Relaxed structures: Pt4PdZn5

Films of Pt4PdZn5 with (110) faces were cut to different thicknesses. Each has the bulk's composition, and bare surfaces. The in-plane lattice was held at the bulk's, and all atoms relaxed.

The (110) surface of Pt4PdZn5 (P4/mmm), 4.0 Å film, relaxed in r2SCAN:
20
Lattice="17.2562 0 0 0 4.0427 0 0 0 15.0074" pbc="T T F"
Zn 8.628 0 6.236
Zn 5.406 0 6.299
Zn 11.851 0 6.299
Zn 1.913 0 6.558
Zn 15.344 0 6.558
Pd 0 2.021 6.624
Pt 3.758 2.021 6.599
Pt 7.046 2.021 6.555
Pt 10.211 2.021 6.555
Pt 13.498 2.021 6.599
Pd 0 0 8.383
Pt 3.758 0 8.409
Pt 13.498 0 8.409
Zn 1.913 2.021 8.45
Zn 15.344 2.021 8.45
Pt 7.046 0 8.452
Pt 10.211 0 8.452
Zn 5.406 2.021 8.708
Zn 11.851 2.021 8.708
Zn 8.628 2.021 8.771

The (110) surface of Pt4PdZn5 (P4/mmm), 4.0 Å film, relaxed in PBEsol:
20
Lattice="17.2501 0 0 0 4.0149 0 0 0 15.0074" pbc="T T F"
Zn 5.271 0 6.35
Zn 8.625 0 6.32
Zn 11.979 0 6.35
Zn 1.798 0 6.48
Zn 15.452 0 6.48
Pd 0 2.007 6.604
Pt 3.565 2.007 6.606
Pt 6.957 2.007 6.593
Pt 10.293 2.007 6.593
Pt 13.685 2.007 6.606
Pd 0 0 8.404
Pt 3.565 0 8.402
Pt 6.957 0 8.414
Pt 10.293 0 8.414
Pt 13.685 0 8.402
Zn 1.798 2.007 8.528
Zn 15.452 2.007 8.528
Zn 5.271 2.007 8.658
Zn 8.625 2.007 8.687
Zn 11.979 2.007 8.658

The (110) surface of Pt4PdZn5 (P4/mmm), 6.0 Å film, relaxed in r2SCAN:
30
Lattice="17.2562 0 0 0 4.0427 0 0 0 17.0149" pbc="T T F"
Zn 1.737 0 6.426
Zn 5.169 0 6.407
Zn 8.628 0 6.391
Zn 12.087 0 6.407
Zn 15.519 0 6.426
Pd 0 2.021 6.536
Pt 3.432 2.021 6.607
Pt 6.909 2.021 6.596
Pt 10.347 2.021 6.596
Pt 13.824 2.021 6.607
Pd 0 0 8.507
Pt 3.42 0 8.507
Pt 6.89 0 8.507
Pt 10.366 0 8.507
Pt 13.837 0 8.507
Zn 1.672 2.021 8.507
Zn 5.172 2.021 8.507
Zn 8.628 2.021 8.507
Zn 12.084 2.021 8.507
Zn 15.584 2.021 8.507
Pt 3.432 2.021 10.408
Pt 6.909 2.021 10.419
Pt 10.347 2.021 10.419
Pt 13.824 2.021 10.408
Pd 0 2.021 10.479
Zn 1.737 0 10.589
Zn 5.169 0 10.608
Zn 8.628 0 10.624
Zn 12.087 0 10.608
Zn 15.519 0 10.589

The (110) surface of Pt4PdZn5 (P4/mmm), 6.0 Å film, relaxed in PBEsol:
30
Lattice="17.2501 0 0 0 4.0149 0 0 0 17.0149" pbc="T T F"
Zn 1.73 0 6.44
Zn 5.166 0 6.417
Zn 8.625 0 6.406
Zn 12.084 0 6.417
Zn 15.52 0 6.44
Pd 0 2.007 6.554
Pt 3.431 2.007 6.617
Pt 6.903 2.007 6.606
Pt 10.347 2.007 6.606
Pt 13.819 2.007 6.617
Pd 0 0 8.507
Pt 3.424 0 8.507
Pt 6.89 0 8.507
Pt 10.36 0 8.507
Pt 13.826 0 8.507
Zn 1.674 2.007 8.507
Zn 5.17 2.007 8.507
Zn 8.625 2.007 8.507
Zn 12.08 2.007 8.507
Zn 15.576 2.007 8.507
Pt 3.431 2.007 10.398
Pt 6.903 2.007 10.408
Pt 10.347 2.007 10.408
Pt 13.819 2.007 10.398
Pd 0 2.007 10.461
Zn 1.73 0 10.575
Zn 5.166 0 10.598
Zn 8.625 0 10.609
Zn 12.084 0 10.598
Zn 15.52 0 10.575
